Computed properties of NaLiSi4N6 (Cm)

This crystal was modelled from NaSi2N3 (Cmc21) by replacing 50% of the Na by Li in an ordered pattern.

We optimised the atoms and lattice with plane-wave PBEsol in VASP, keeping the symmetry. We then ran the hybrid PBE0 (VASP) and rSCAN (GPAW) on the result. For comparison we relaxed it with the machine-learned potential PET-MAD-S 1.6.

Computing times, on virtual CPUs of a shared server
Method | k-points | One run
PBEsol (VASP) | 5×5×5 | not given
rSCAN (GPAW) | 5×5×5 | 7.6 min on 2 CPUs
PBE0 (VASP) | 3×3×3 | not given
PET-MAD-S 1.6 | n/a | under 1 s on 1 CPU
One run is the wall time to compute the 12-atom cell from scratch, at fixed geometry with those k-points, plus any analysis of its bands, orbitals and charges, which differs between methods.

In PBEsol, the valence edge lies off the points of symmetry and was only roughly located, which at times puts the hole mass 10% or more off.

Band gap (eV): PBEsol gives 4.50, PBE0 gives 6.78, rSCAN gives 5.21
Formation energy (eV/atom): PBEsol gives −1.222, PET-MAD-S 1.6 gives −1.279
Volume per atom (Å³): PBEsol gives 10.24, PET-MAD-S 1.6 gives 10.17
Mean static permittivity: PBEsol gives 8.9
Bulk modulus (GPa): PBEsol gives 174, PET-MAD-S 1.6 gives 174
Harmonic-mean electron mass (m_e): PBEsol gives 0.468, rSCAN gives 0.464
Harmonic-mean hole mass (m_e): PBEsol gives 2.36, rSCAN gives 2.29
Long-wavelength refractive index: PBEsol gives 2.07

In PBEsol the gap is indirect; the valence edge is mainly N p.

At 0 K, PBEsol finds no imaginary vibration at the zone centre. Its PBEsol energy of mixing from NaSi2N3 and LiSi2N3 in the Cmc21 structure is +12 meV/atom.

Monoclinic, Cm (No. 8), with a = 5.417 Å, b = 9.387 Å, c = 4.834 Å, β = 90.1°
N 2a (0.765, 0, 0.930), 2a (0.263, 0, 0.465), 4b (0.361, 0.297, 0.368), 4b (0.125, 0.215, 0.865)
Li 2a (0.666, 0, 0.506)
Na 2a (0.341, 0, 0.983)
Si 4b (0.340, 0.332, 0.010), 4b (0.156, 0.169, 0.513)

Na has 5 N at 2.31 to 2.54 Å; Li has 4 N at 2.11 to 2.28 Å; Si has 4 N at 1.67 to 1.78 Å.